Orthorhombic Mg2Zn2S3Te from first principles

Mg2Zn2S3Te was built from Mg2Cd2S3Te (Cmmm; itself made from MgCdS2 by substitution) by replacing Cd by Zn.

The geometry is from PBEsol (our DFT code, 420 eV cutoff) under symmetry constraints. Values from the hybrid HSE06 (our DFT code), the machine-learned potential PET-OMat-S and r2SCAN (our DFT code) follow a separate relaxation.

Computing times, on virtual CPUs of a shared AMD EPYC server
Method | k-points | One run
PBEsol (our DFT code) | 6×6×9 | 29 s on 1 CPU
r2SCAN (our DFT code) | 6×6×9 | 32 s on 1 CPU
MS-PBEl (VASP) | 6×6×9 | not given
HSE06 (our DFT code) | 5×5×7 | 34 s on 4 CPUs
PET-OMat-S | n/a | under 1 s on 1 CPU
One run is the wall time to compute the 8-atom cell from scratch, at fixed geometry with those k-points, plus any analysis of its bands, orbitals and charges, which differs between methods.

A machine-learned potential finds that this structure, once disturbed, distorts and gains at least 73 meV per atom. The formation energy's elemental references include the S8 molecule. HSE06 tends to make a metal's bands too wide and its moments too large, so a GGA is often nearer to measurement. The density of states is a broadened average over interpolated bands, and can be 20% or more from the value at the Fermi level itself.

Property | PBEsol | HSE06 | PET-OMat-S | r2SCAN
Formation energy (eV/atom) | −0.838 | −0.930 | −0.792 | −0.978
Volume per atom (Å³) | 18.49 | 18.92 | 19.33 | 18.92
Bulk modulus (GPa) | 76 | 76 | 69 | 76
Density of states at E_F (states/eV per atom) | 0.11 | 0.09 | n/a | 0.10
Shear modulus (GPa) | 43 | 42 | 35 | 43
Debye temperature from elasticity (K) | 385 | 381 | 349 | 388
Highest phonon at Γ (cm⁻¹) | 292 | 293 | 276 | 294

It has no band gap in PBEsol, and the states at the Fermi level are mainly Te p and Zn s. It has none in HSE06 either.

At 0 K, PBEsol finds it unstable, with imaginary vibration at the zone centre (down to 113i cm⁻¹).

data_Mg2Zn2S3Te
_symmetry_space_group_name_H-M 'Cmmm'
_symmetry_Int_Tables_number 65
_cell_length_a 7.464
_cell_length_b 10.867
_cell_length_c 3.648
_cell_angle_alpha 90
_cell_angle_beta 90
_cell_angle_gamma 90
loop_
_atom_site_label
_atom_site_fract_x
_atom_site_fract_y
_atom_site_fract_z
Mg1 0 0.2387 0.5
S1 0.25 0.25 0
S2 0 0 0.5
Zn1 0.2293 0 0
Te1 0 0.5 0.5